Relaxed structures: CuBi2LaSe5

In CuBi2LaSe5, one Se atom in 20 (site 5 of 5) was replaced by Cl or Sb. All runs used one cell of 36 atoms, in which the atoms and the lattice relaxed.

CuBi2LaSe5 (P3m1), relaxed in PBE+D3(BJ) (VASP):
{"group": "P3m1", "cell": {"a": 4.196, "c": 15.841}, "sites": [["Bi", "1b", "1/3", "2/3", 0.1608], ["Bi", "1b", "1/3", "2/3", 0.8118], ["Cu", "1c", "2/3", "1/3", 0.6741], ["La", "1a", 0, 0, 0.4082], ["Se", "1a", 0, 0, 0.0646], ["Se", "1a", 0, 0, 0.681], ["Se", "1b", "1/3", "2/3", 0.5034], ["Se", "1c", "2/3", "1/3", 0.2858], ["Se", "1c", "2/3", "1/3", 0.9104]]}

Cl substituting for Se (site 5 of 5) in CuBi2LaSe5 (P3m1), 1 in 20, spin-polarized, relaxed in PBE+D3(BJ) (VASP):
{"group": "P3m1", "cell": {"a": 8.47, "c": 15.646}, "sites": [["Bi", "1c", "2/3", "1/3", 0.1603], ["Bi", "1c", "2/3", "1/3", 0.8111], ["Bi", "3d", 0.1666, 0.3332, 0.8107], ["Bi", "3d", 0.1718, 0.3436, 0.1626], ["Cl", "1a", 0, 0, 0.0744], ["Cu", "1b", "1/3", "2/3", 0.6789], ["Cu", "3d", 0.3331, 0.1666, 0.6788], ["La", "1a", 0, 0, 0.4075], ["La", "3d", 0.5013, 0.0026, 0.4081], ["Se", "1a", 0, 0, 0.6788], ["Se", "1b", "1/3", "2/3", 0.2776], ["Se", "1b", "1/3", "2/3", 0.9091], ["Se", "1c", "2/3", "1/3", 0.5025], ["Se", "3d", 0.0035, 0.5017, 0.0655], ["Se", "3d", 0.1674, 0.3348, 0.5005], ["Se", "3d", 0.3333, 0.1667, 0.9094], ["Se", "3d", 0.3338, 0.1669, 0.2845], ["Se", "3d", 0.5, 0.0001, 0.6797]]}

Sb substituting for Se (site 5 of 5) in CuBi2LaSe5 (P3m1), 1 in 20, spin-polarized, relaxed in PBE+D3(BJ) (VASP):
{"group": "P3m1", "cell": {"a": 8.371, "c": 15.907}, "sites": [["Bi", "1c", "2/3", "1/3", 0.1659], ["Bi", "1c", "2/3", "1/3", 0.8121], ["Bi", "3d", 0.1667, 0.3334, 0.1606], ["Bi", "3d", 0.1674, 0.3347, 0.8112], ["Cu", "1b", "1/3", "2/3", 0.6632], ["Cu", "3d", 0.3327, 0.1664, 0.6593], ["La", "1a", 0, 0, 0.4054], ["La", "3d", 0.0006, 0.5003, 0.4127], ["Sb", "1a", 0, 0, 0.0493], ["Se", "1a", 0, 0, 0.684], ["Se", "1b", "1/3", "2/3", 0.3001], ["Se", "1b", "1/3", "2/3", 0.9095], ["Se", "1c", "2/3", "1/3", 0.511], ["Se", "3d", 0.0003, 0.5002, 0.6819], ["Se", "3d", 0.1629, 0.3257, 0.5081], ["Se", "3d", 0.3337, 0.1669, 0.9092], ["Se", "3d", 0.3383, 0.1692, 0.2898], ["Se", "3d", 0.5003, 0.0005, 0.0672]]}
